Computed properties of Pd2GeSi (Fm-3m)

This crystal was built from Ru2GeSi (Fm-3m) by replacing Ru by Pd.

Structure relaxed by r2SCAN in the program VASP. Also run on that structure: RPA@r2SCAN (VASP). Relaxed separately: PBEsol (VASP) and the machine-learned potential MACE-MPA-0.

Computing times, on virtual CPUs of a shared Intel Xeon server
Method | k-points | One run
r2SCAN (VASP) | 11×11×11 | not given
r2SCAN (GPAW) | 11×11×11 | 1.7 min on 2 CPUs
PBEsol (VASP) | 11×11×11 | not given
SCAN+rVV10 (VASP) | 11×11×11 | not given
MS2 (VASP) | 11×11×11 | not given
RPA@r2SCAN (VASP) | n/a | not given
MACE-MPA-0 | n/a | under 1 s on 1 CPU
PBEsol+DMFT (w2dynamics) | 16×16×16 | not given
One run is the wall time to compute the 4-atom cell from scratch, at fixed geometry with those k-points, plus any analysis of its bands, orbitals and charges, which differs between methods. The RPA's time for a cell covers about twenty starts of its program, on the primitive cell and several k-meshes, which count as one run. DMFT's k-points and times are for primitive cells, which can have fewer atoms, and one run covers its bands and all the iterations of its loop.

A machine-learned potential finds that this structure, once disturbed, distorts and gains at least 107 meV per atom. The RPA's numerical error is about 5 meV per atom in a crystal with a clear gap and 15 in one without, or at times three times that, so it doesn't resolve smaller differences. The Fermi velocity is from interpolated bands, which at times puts it 10 to 20% too low. The density of states is a broadened average over interpolated bands, and can be 20% or more from the value at the Fermi level itself.

The crystal is cubic (Fm-3m). Its primitive cell in fractional coordinates:
a, b, c = 4.373, 4.373, 4.373 Å; α, β, γ = 60°, 60°, 60°
Si 0.5 0.5 0.5
Ge 0 0 0
Pd 0.25 0.25 0.25
Pd 0.75 0.75 0.75

At 0 K, PBEsol finds no imaginary vibration at the zone centre, though MACE-MPA-0 finds it unstable, with imaginary vibration in a supercell of 32 atoms (down to 42i cm⁻¹).

Property | r2SCAN | PBEsol | RPA@r2SCAN | MACE-MPA-0
Formation energy (eV/atom) | −0.153 | −0.313 | −0.172 | −0.250
Volume per atom (Å³) | 14.78 | 14.52 | n/a | 15.15
Bulk modulus (GPa) | n/a | 159 | n/a | 127
Density of states at E_F (states/eV per atom) | 0.38 | 0.40 | n/a | n/a
Shear modulus (GPa) | n/a | 25 | n/a | 4
Debye temperature from elasticity (K) | n/a | 232 | n/a | 98
Highest phonon at Γ (cm⁻¹) | n/a | 181 | n/a | 169
Mean Fermi velocity (10⁵ m/s) | 8.7 | 8.4 | n/a | n/a

It has no band gap in r2SCAN. Dynamical mean-field theory (PBEsol+DMFT in w2dynamics; U = 5.1 eV and J = 0.7 eV on Pd d) describes the paramagnet at 600 K. Such results depend on U and J. The paramagnet is a Fermi liquid. It has a mass enhancement of 1.0 and no large unscreened d moment.